Relaxed structures: InAlS3

In InAlS3, a fraction x of the In atoms was replaced by Ga. Every composition used one cell of 10 atoms with 2 of these sites, and the atoms and the lattice relaxed.

InAlS3 (R3c), relaxed in LDA (CP2K):
{"group": "R3c", "cell": {"a": 6.262, "c": 16.668}, "sites": [["Al", "6a", 0, 0, 0.1508], ["In", "6a", 0, 0, 0.36], ["S", "18b", 0.0173, 0.384, 0.4131]]}

InGaAl2S6 (R3), relaxed in r2SCAN (VASP):
{"group": "R3", "cell": {"a": 6.203, "c": 16.737}, "sites": [["Al", "3a", 0, 0, 0.3463], ["Al", "3a", 0, 0, 0.8508], ["Ga", "3a", 0, 0, 0.6474], ["In", "3a", 0, 0, 0.1408], ["S", "9b", 0.028, 0.3499, 0.921], ["S", "9b", 0.0532, 0.6963, 0.4173]]}
